Computed properties of NiGeSe2 (P4mm)

NiGeSe2 was derived from SnGeO2 (Cmc21; itself made from SnO by substitution) by replacing O by Se, then replacing Sn by Pb, then replacing Pb by Ni.

How was it computed?
rVV10: plane-wave DFT, gave the structure

Computing times, on virtual CPUs of a shared Intel Xeon (Granite Rapids) server
Method | k-points | One run
rVV10 | 8×8×10 | 72 s on 1 CPU
r2SCAN+rVV10 | 8×8×10 | 79 s on 1 CPU
HSEsol | 4×4×5 | 2.1 min on 1 CPU
One run is the wall time to compute the 4-atom cell from scratch, at fixed geometry with those k-points, plus any analysis of its bands, orbitals and charges, which differs between methods.

A machine-learned potential finds that this structure, once disturbed, distorts and gains at least 122 meV per atom. The density of states is a broadened average over interpolated bands, and can be 20% or more from the value at the Fermi level itself. The orbitals' densities at the program's own Fermi level add up to more than the rVV10 density of states. Two such values in three are over 10% too low, and some by half. The properties listed below are for a state with no moment on Ni. The Fermi velocity is from interpolated bands, which at times puts it 10 to 20% too low. The geometry comes from the rVV10 functional, which tends to make lattice constants too large, by up to about 3%.

Where are the atoms?
The crystal is tetragonal (P4mm). Its primitive cell in extended XYZ format, in Å:
4
Lattice="3.2737 -3.2737 0 3.2737 3.2737 0 0 0 4.1192" pbc="T T T"
Se 1.637 1.637 2.28
Se 1.637 -1.637 2.28
Ge 0 0 0.804
Ni 3.274 0 2.875

What does the calculation predict?
Property | rVV10
Volume per atom (Å³) | 22.07
Density of states at E_F (states/eV per atom) | 0.33
Mean Fermi velocity (10⁵ m/s) | 4.4

It has no band gap in rVV10, and the states at the Fermi level are mainly Se p and Ni d.